Relaxed structures: SrZn2N2

In SrZn2N2, every Sr atom was replaced by Mg, Ca or Pb. Each began in the structure of SrZn2N2, and the atoms and the lattice relaxed within its symmetry.

SrZn2N2 (P-3m1), relaxed in PBE (VASP):
{"group": "P-3m1", "cell": {"a": 3.572, "c": 6.279}, "sites": [["N", "2d", "1/3", "2/3", 0.2253], ["Sr", "1b", 0, 0, 0.5], ["Zn", "2d", "1/3", "2/3", 0.8708]]}

SrZn2N2 (P-3m1), relaxed in PBEsol (CP2K):
{"group": "P-3m1", "cell": {"a": 3.521, "c": 6.21}, "sites": [["N", "2d", "1/3", "2/3", 0.225], ["Sr", "1b", 0, 0, 0.5], ["Zn", "2d", "1/3", "2/3", 0.8701]]}

MgZn2N2 (P-3m1), relaxed in PBE (VASP):
{"group": "P-3m1", "cell": {"a": 3.342, "c": 5.825}, "sites": [["Mg", "1b", 0, 0, 0.5], ["N", "2d", "1/3", "2/3", 0.2692], ["Zn", "2d", "1/3", "2/3", 0.8457]]}

CaZn2N2 (P-3m1), relaxed in PBE (VASP):
{"group": "P-3m1", "cell": {"a": 3.478, "c": 6.051}, "sites": [["Ca", "1b", 0, 0, 0.5], ["N", "2d", "1/3", "2/3", 0.2408], ["Zn", "2d", "1/3", "2/3", 0.8609]]}

PbZn2N2 (P-3m1), unstable to distortion according to a learned potential, relaxed in r2SCAN (VASP):
{"group": "P-3m1", "cell": {"a": 3.511, "c": 6.495}, "sites": [["N", "2d", "1/3", "2/3", 0.2067], ["Pb", "1b", 0, 0, 0.5], ["Zn", "2d", "1/3", "2/3", 0.8636]]}

PbZn2N2 (P-3m1), unstable to distortion according to a learned potential, relaxed in PBEsol (CP2K):
{"group": "P-3m1", "cell": {"a": 3.51, "c": 6.526}, "sites": [["N", "2d", "1/3", "2/3", 0.2053], ["Pb", "1b", 0, 0, 0.5], ["Zn", "2d", "1/3", "2/3", 0.864]]}

CaZn2N2 (P-3m1), held on the lattice of SrZn2N2, relaxed in PBE (VASP):
{"group": "P-3m1", "cell": {"a": 3.572, "c": 6.278}, "sites": [["Ca", "1b", 0, 0, 0.5], ["N", "2d", "1/3", "2/3", 0.2373], ["Zn", "2d", "1/3", "2/3", 0.861]]}

CaZn2N2 (P-3m1), held on the lattice of SrZn2N2, relaxed in r2SCAN (VASP):
{"group": "P-3m1", "cell": {"a": 3.534, "c": 6.237}, "sites": [["Ca", "1b", 0, 0, 0.5], ["N", "2d", "1/3", "2/3", 0.235], ["Zn", "2d", "1/3", "2/3", 0.8618]]}
